Relaxed structures: TaIr3Al2

In TaIr3Al2 at 5 GPa, every Al atom was replaced by Mg or Ga. Each began in the structure of TaIr3Al2, and the atoms and the lattice relaxed at 5 GPa within its symmetry.

TaIr3Al2 (P4/mmm), at 5 GPa, relaxed in LDA (GPAW):
{"group": "P4/mmm", "cell": {"a": 2.87, "c": 9.893}, "sites": [["Al", "2g", 0, 0, 0.344], ["Ir", "1d", 0.5, 0.5, 0.5], ["Ir", "2h", 0.5, 0.5, 0.1894], ["Ta", "1a", 0, 0, 0]]}

TaIr3Al2 (P4/mmm), at 5 GPa, relaxed in r2SCAN+rVV10 (VASP):
{"group": "P4/mmm", "cell": {"a": 2.899, "c": 9.933}, "sites": [["Al", "2g", 0, 0, 0.3448], ["Ir", "1d", 0.5, 0.5, 0.5], ["Ir", "2h", 0.5, 0.5, 0.1909], ["Ta", "1a", 0, 0, 0]]}

TaIr3Al2 (P4/mmm), at 5 GPa, relaxed in mBEEF (VASP):
{"group": "P4/mmm", "cell": {"a": 2.872, "c": 9.867}, "sites": [["Al", "2g", 0, 0, 0.3445], ["Ir", "1d", 0.5, 0.5, 0.5], ["Ir", "2h", 0.5, 0.5, 0.1898], ["Ta", "1a", 0, 0, 0]]}

TaIr3Mg2 (P4/mmm), at 5 GPa, relaxed in r2SCAN (our DFT code):
{"group": "P4/mmm", "cell": {"a": 3.153, "c": 9.045}, "sites": [["Ir", "1d", 0.5, 0.5, 0.5], ["Ir", "2h", 0.5, 0.5, 0.1637], ["Mg", "2g", 0, 0, 0.3444], ["Ta", "1a", 0, 0, 0]]}

TaIr3Mg2 (P4/mmm), at 5 GPa, relaxed in PBEsol (our DFT code):
{"group": "P4/mmm", "cell": {"a": 3.142, "c": 9.01}, "sites": [["Ir", "1d", 0.5, 0.5, 0.5], ["Ir", "2h", 0.5, 0.5, 0.1643], ["Mg", "2g", 0, 0, 0.3439], ["Ta", "1a", 0, 0, 0]]}

TaIr3Mg2 (P4/mmm), at 5 GPa, relaxed in LDA (GPAW):
{"group": "P4/mmm", "cell": {"a": 3.115, "c": 8.942}, "sites": [["Ir", "1d", 0.5, 0.5, 0.5], ["Ir", "2h", 0.5, 0.5, 0.1654], ["Mg", "2g", 0, 0, 0.3441], ["Ta", "1a", 0, 0, 0]]}

TaIr3Mg2 (P4/mmm), at 5 GPa, relaxed in r2SCAN+rVV10 (VASP):
{"group": "P4/mmm", "cell": {"a": 3.149, "c": 9.024}, "sites": [["Ir", "1d", 0.5, 0.5, 0.5], ["Ir", "2h", 0.5, 0.5, 0.1645], ["Mg", "2g", 0, 0, 0.3445], ["Ta", "1a", 0, 0, 0]]}

TaIr3Mg2 (P4/mmm), at 5 GPa, relaxed in HSE06 (our DFT code):
{"group": "P4/mmm", "cell": {"a": 3.143, "c": 9.05}, "sites": [["Ir", "1d", 0.5, 0.5, 0.5], ["Ir", "2h", 0.5, 0.5, 0.1628], ["Mg", "2g", 0, 0, 0.3448], ["Ta", "1a", 0, 0, 0]]}

TaIr3Ga2 (P4/mmm), at 5 GPa, relaxed in r2SCAN (our DFT code):
{"group": "P4/mmm", "cell": {"a": 2.904, "c": 10.092}, "sites": [["Ga", "2g", 0, 0, 0.3427], ["Ir", "1d", 0.5, 0.5, 0.5], ["Ir", "2h", 0.5, 0.5, 0.1876], ["Ta", "1a", 0, 0, 0]]}

TaIr3Ga2 (P4/mmm), at 5 GPa, relaxed in PBEsol (our DFT code):
{"group": "P4/mmm", "cell": {"a": 2.893, "c": 10.085}, "sites": [["Ga", "2g", 0, 0, 0.3425], ["Ir", "1d", 0.5, 0.5, 0.5], ["Ir", "2h", 0.5, 0.5, 0.1865], ["Ta", "1a", 0, 0, 0]]}

TaIr3Ga2 (P4/mmm), at 5 GPa, relaxed in LDA (GPAW):
{"group": "P4/mmm", "cell": {"a": 2.873, "c": 10.053}, "sites": [["Ga", "2g", 0, 0, 0.3422], ["Ir", "1d", 0.5, 0.5, 0.5], ["Ir", "2h", 0.5, 0.5, 0.1856], ["Ta", "1a", 0, 0, 0]]}

TaIr3Ga2 (P4/mmm), at 5 GPa, relaxed in r2SCAN+rVV10 (VASP):
{"group": "P4/mmm", "cell": {"a": 2.903, "c": 10.077}, "sites": [["Ga", "2g", 0, 0, 0.3425], ["Ir", "1d", 0.5, 0.5, 0.5], ["Ir", "2h", 0.5, 0.5, 0.1878], ["Ta", "1a", 0, 0, 0]]}

TaIr3Ga2 (P4/mmm), at 5 GPa, relaxed in mBEEF (VASP):
{"group": "P4/mmm", "cell": {"a": 2.882, "c": 9.963}, "sites": [["Ga", "2g", 0, 0, 0.3425], ["Ir", "1d", 0.5, 0.5, 0.5], ["Ir", "2h", 0.5, 0.5, 0.1872], ["Ta", "1a", 0, 0, 0]]}

TaIr3Ga2 (P4/mmm), at 5 GPa, relaxed in HSE06 (our DFT code):
{"group": "P4/mmm", "cell": {"a": 2.893, "c": 10.118}, "sites": [["Ga", "2g", 0, 0, 0.3422], ["Ir", "1d", 0.5, 0.5, 0.5], ["Ir", "2h", 0.5, 0.5, 0.1878], ["Ta", "1a", 0, 0, 0]]}
